Orthorhombic BaSrPb4O6 from first principles

This crystal was built from BaSn2O3 (Cmcm) by replacing 50% of the Ba by Sr in an ordered pattern, then replacing Sn by Pb.

VASP relaxed the cell in HSE06, with PBE PAW potentials (O, Sr_sv, Ba_sv_GW, Pb_d), a 520 eV cutoff, Gaussian smearing of 0.02 eV, 25% exact exchange screened at 0.2 1/Å, and energies, forces and stresses corrected to twice the k-points along each axis by r2SCAN's change. A copy was also relaxed with r2SCAN (VASP) and the machine-learned potential SevenNet-l3i5.

Computing times, on virtual CPUs of a shared Intel Xeon server
Method | k-points | One run
HSE06 (VASP) | 3×3×2 | 11 min on 16 CPUs
r2SCAN (VASP) | 5×5×3 | 3.2 min on 4 CPUs
rSCAN (VASP) | 5×5×3 | 10 min on 2 CPUs
TASK (VASP) | 5×5×3 | 5.1 min on 2 CPUs
DSH (VASP) | 3×3×2 | 5.3 min on 16 CPUs
SevenNet-l3i5 | n/a | under 1 s on 1 CPU
One run is the wall time to compute the 12-atom cell from scratch, at fixed geometry with those k-points, plus any analysis of its bands, orbitals and charges, which differs between methods. One run of DSH (VASP) leaves out the run for its permittivity. Semilocal runs correct the energies, forces and stresses of HSE06 (VASP) for a coarse k-mesh, and a single run's time leaves them out.

Spin-orbit coupling is left out of the properties listed below, though the crystal holds Pb. The HSE06 k-mesh is coarse, which can put its gap about 0.05 eV off.

{"space_group": "Amm2 (No. 38)", "abc_angstrom": [7.985, 6.315, 10.172], "angles": [90, 90, 90], "sites": [["O", "2a", 0, 0, 0.2641], ["O", "2b", 0.5, 0, 0.721], ["O", "8f", 0.2373, 0.2671, 0.001], ["Pb", "4c", 0.2353, 0, 0.665], ["Pb", "4c", 0.2552, 0, 0.3379], ["Sr", "2a", 0, 0, 0.0204], ["Ba", "2b", 0.5, 0, 0.9849]]}

Property | HSE06 | r2SCAN | SevenNet-l3i5
Band gap (eV) | 2.22 | 1.75 | n/a
Formation energy (eV/atom) | −1.650 | −1.829 | −1.632
Volume per atom (Å³) | 21.37 | 21.19 | 22.40
Bulk modulus (GPa) | n/a | n/a | 35
Harmonic-mean electron mass (m_e) | 0.384 | 0.376 | n/a
Harmonic-mean hole mass (m_e) | 0.48 | n/a | n/a

In HSE06 the valence edge is mainly O p and Pb s.

At 0 K, SevenNet-l3i5 finds no imaginary vibration in a supercell of 48 atoms.